Relaxed structures: Pd2NiTe4

Films of Pd2NiTe4 were cut with (001), (010) or (110) faces. Each has the bulk's composition, and bare surfaces. Indices refer to the conventional cell of the ordered crystal (C2/m). The in-plane lattice was held at the bulk's, and all atoms relaxed.

The (001) surface of Pd2NiTe4 (C2/m), 11.6 Å film, relaxed in r2SCAN:
14
Lattice="4.113 0 0 -2.0565 6.454 0 0 0 24.0002" pbc="T T F"
Te 0 3.872 6.615
Pd 0 6.269 7.666
Te 2.057 2.237 8.798
Ni 0 3.904 9.152
Te 2.057 5.752 9.205
Pd 0 1.608 10.663
Te 0 4.168 11.722
Te 2.057 0.969 12.278
Pd 2.057 3.529 13.338
Ni 2.057 1.232 14.848
Te 2.057 5.838 14.795
Te 0 2.9 15.202
Pd 0 5.321 16.334
Te 2.057 1.264 17.386

The (001) surface of Pd2NiTe4 (C2/m), 11.6 Å film, relaxed in PBEsol:
14
Lattice="4.0933 0 0 -2.0467 6.3265 0 0 0 24.0002" pbc="T T F"
Te 0 3.697 6.672
Pd 0 6.087 7.691
Te 2.047 2.151 8.826
Ni 0 3.797 9.197
Te 2.047 5.6 9.235
Pd 0 1.549 10.68
Te 0 4.096 11.732
Te 2.047 0.939 12.268
Pd 2.047 3.486 13.32
Ni 2.047 1.238 14.803
Te 2.047 5.762 14.765
Te 0 2.884 15.174
Pd 0 5.275 16.309
Te 2.047 1.338 17.328

The (010) surface of Pd2NiTe4 (C2/m), 10.2 Å film, relaxed in r2SCAN:
35
Lattice="10.8769 -0.0046 0 -0.0093 6.9707 0 0 0 21.1842" pbc="T T F"
Te 6.747 1.476 6.406
Te 4.12 5.49 6.406
Te 1.506 0.98 6.56
Te 9.361 5.986 6.56
Pd 2.7 3.316 6.745
Pd 8.168 3.65 6.745
Ni 5.434 3.483 7.068
Ni 0 0 8.483
Pd 8.012 0.263 8.488
Te 9.717 2.399 8.477
Te 1.15 4.567 8.477
Pd 2.855 6.703 8.488
Te 4.095 2.197 8.679
Te 6.772 4.769 8.679
Te 1.321 1.025 10.592
Te 6.716 1.274 10.592
Pd 2.531 3.472 10.592
Ni 5.434 3.483 10.592
Pd 8.336 3.494 10.592
Te 4.151 5.692 10.592
Te 9.547 5.941 10.592
Te 4.095 2.197 12.505
Te 6.772 4.769 12.505
Ni 0 0 12.701
Pd 8.012 0.263 12.697
Te 9.717 2.399 12.708
Te 1.15 4.567 12.708
Pd 2.855 6.703 12.697
Ni 5.434 3.483 14.116
Pd 2.7 3.316 14.439
Pd 8.168 3.65 14.439
Te 1.506 0.98 14.624
Te 9.361 5.986 14.624
Te 6.747 1.476 14.778
Te 4.12 5.49 14.778

The (010) surface of Pd2NiTe4 (C2/m), 10.2 Å film, relaxed in PBEsol:
35
Lattice="10.6001 -0.0035 0 -0.0083 6.9256 0 0 0 21.1842" pbc="T T F"
Te 6.572 1.406 6.438
Te 4.02 5.516 6.438
Te 1.455 0.989 6.575
Te 9.137 5.933 6.575
Pd 2.619 3.326 6.716
Pd 7.973 3.596 6.716
Ni 5.296 3.461 7.017
Ni 0 0 8.512
Pd 7.808 0.218 8.524
Te 9.467 2.372 8.492
Te 1.125 4.55 8.492
Pd 2.784 6.704 8.524
Te 3.984 2.212 8.671
Te 6.608 4.71 8.671
Te 1.288 1.049 10.592
Te 6.503 1.218 10.592
Pd 8.115 3.439 10.592
Pd 2.477 3.483 10.592
Ni 5.296 3.461 10.592
Te 4.089 5.704 10.592
Te 9.304 5.873 10.592
Te 3.984 2.212 12.513
Te 6.608 4.71 12.513
Ni 0 0 12.672
Pd 7.808 0.218 12.66
Te 9.467 2.372 12.692
Te 1.125 4.55 12.692
Pd 2.784 6.704 12.66
Ni 5.296 3.461 14.167
Pd 2.619 3.326 14.469
Pd 7.973 3.596 14.469
Te 1.455 0.989 14.609
Te 9.137 5.933 14.609
Te 6.572 1.406 14.746
Te 4.02 5.516 14.746

The (110) surface of Pd2NiTe4 (C2/m), 7.6 Å film, relaxed in r2SCAN:
14
Lattice="6.7737 -0.0532 0 -3.15 6.008 0 0 0 19.6862" pbc="T T F"
Te 2.87 5.274 6.697
Pd 0.697 3.818 7.183
Te 5.106 2.642 7.253
Ni -1.816 5.039 8.138
Te 1.686 1.62 8.286
Pd 5.966 0.705 9.022
Te 0.457 5.241 9.365
Te 3.883 4.365 10.321
Pd 1.523 2.893 10.665
Te -0.97 2.031 11.401
Ni -0.618 4.621 11.548
Te 2.384 0.956 12.433
Pd 3.642 5.788 12.503
Te 1.469 4.332 12.99

The (110) surface of Pd2NiTe4 (C2/m), 7.6 Å film, relaxed in PBEsol:
14
Lattice="6.6494 -0.0031 0 -3.0484 5.9189 0 0 0 19.6862" pbc="T T F"
Te 2.788 5.275 6.735
Pd 0.641 3.814 7.198
Te 4.967 2.612 7.311
Ni -1.761 4.989 8.121
Te 1.679 1.635 8.247
Pd 5.869 0.736 9.083
Te 0.489 5.2 9.397
Te 3.841 4.332 10.289
Pd 1.51 2.877 10.603
Te -0.95 1.981 11.44
Ni -0.558 4.546 11.565
Te 2.411 1.001 12.376
Pd 3.689 5.718 12.489
Te 1.542 4.257 12.951
